Relaxed structures: GeO2

In GeO2, a fraction x of the Ge atoms was replaced by Zr. Every composition used one cell of 12 atoms with 4 of these sites, and the atoms and the lattice relaxed.

GeO2 (Pbcn), relaxed in HISS:
{"group": "Pbcn", "cell": {"a": 4.279, "b": 5.28, "c": 4.73}, "sites": [["Ge", "4c", 0, 0.3417, 0.75], ["O", "8d", 0.2307, 0.3857, 0.42]]}

ZrGe3O8 (P2), relaxed in HSE06:
{"group": "P2", "cell": {"a": 4.544, "b": 5.341, "c": 4.887, "beta": 93.19}, "sites": [["Ge", "1a", 0, 0.329, 0], ["Ge", "1c", 0.5, 0.8411, 0], ["Ge", "1d", 0.5, 0.1687, 0.5], ["O", "2e", 0.2336, 0.3785, 0.3275], ["O", "2e", 0.2346, 0.6023, 0.8527], ["O", "2e", 0.2513, 0.1033, 0.8164], ["O", "2e", 0.3056, 0.8972, 0.3103], ["Zr", "1b", 0, 0.6985, 0.5]]}

ZrGe3O8 (P2), relaxed in PBEsol:
{"group": "P2", "cell": {"a": 4.585, "b": 5.329, "c": 4.899, "beta": 93.74}, "sites": [["Ge", "1a", 0, 0.3274, 0], ["Ge", "1c", 0.5, 0.8375, 0], ["Ge", "1d", 0.5, 0.1719, 0.5], ["O", "2e", 0.2336, 0.3838, 0.3278], ["O", "2e", 0.2345, 0.5984, 0.8498], ["O", "2e", 0.2471, 0.0975, 0.8113], ["O", "2e", 0.3056, 0.8983, 0.308], ["Zr", "1b", 0, 0.7073, 0.5]]}

ZrGe3O8 (P2), relaxed in r2SCAN:
{"group": "P2", "cell": {"a": 4.564, "b": 5.336, "c": 4.895, "beta": 93.51}, "sites": [["Ge", "1a", 0, 0.3287, 0], ["Ge", "1c", 0.5, 0.8395, 0], ["Ge", "1d", 0.5, 0.17, 0.5], ["O", "2e", 0.2342, 0.3801, 0.3274], ["O", "2e", 0.2348, 0.6006, 0.8525], ["O", "2e", 0.2488, 0.1009, 0.8142], ["O", "2e", 0.3068, 0.8976, 0.3087], ["Zr", "1b", 0, 0.7035, 0.5]]}

ZrGe3O8 (P2), relaxed in HISS:
{"group": "P2", "cell": {"a": 4.517, "b": 5.311, "c": 4.861, "beta": 93.03}, "sites": [["Ge", "1a", 0, 0.3287, 0], ["Ge", "1c", 0.5, 0.8406, 0], ["Ge", "1d", 0.5, 0.1687, 0.5], ["O", "2e", 0.2339, 0.3772, 0.3273], ["O", "2e", 0.2347, 0.6029, 0.8543], ["O", "2e", 0.2513, 0.1047, 0.8173], ["O", "2e", 0.3068, 0.8976, 0.3104], ["Zr", "1b", 0, 0.6972, 0.5]]}

ZrGeO4 (P4/nbm), relaxed in HSE06:
{"group": "P4/nbm", "origin": 2, "cell": {"a": 5.119, "c": 4.691}, "sites": [["Ge", "2d", 0.25, 0.75, 0.5], ["O", "8m", 0.0668, 0.5668, 0.7527], ["Zr", "2a", 0.25, 0.25, 0]]}

ZrGeO4 (P4/nbm), relaxed in HISS:
{"group": "P4/nbm", "origin": 2, "cell": {"a": 5.103, "c": 4.669}, "sites": [["Ge", "2d", 0.25, 0.75, 0.5], ["O", "8m", 0.0679, 0.5679, 0.7521], ["Zr", "2a", 0.25, 0.25, 0]]}

Zr3GeO8 (P-43m), relaxed in HSE06:
{"group": "P-43m", "cell": {"a": 5.049}, "sites": [["Ge", "1b", 0.5, 0.5, 0.5], ["O", "4e", 0.1993, 0.1993, 0.1993], ["O", "4e", 0.2966, 0.2966, 0.7034], ["Zr", "3d", 0, 0, 0.5]]}

Zr3GeO8 (P-43m), relaxed in HISS:
{"group": "P-43m", "cell": {"a": 5.035}, "sites": [["Ge", "1b", 0.5, 0.5, 0.5], ["O", "4e", 0.1991, 0.1991, 0.1991], ["O", "4e", 0.2975, 0.2975, 0.7025], ["Zr", "3d", 0, 0, 0.5]]}

ZrO2 (Pbcn), relaxed in HISS:
{"group": "Pbcn", "cell": {"a": 4.955, "b": 5.697, "c": 5.224}, "sites": [["O", "8d", 0.2247, 0.3965, 0.4255], ["Zr", "4c", 0, 0.3164, 0.75]]}
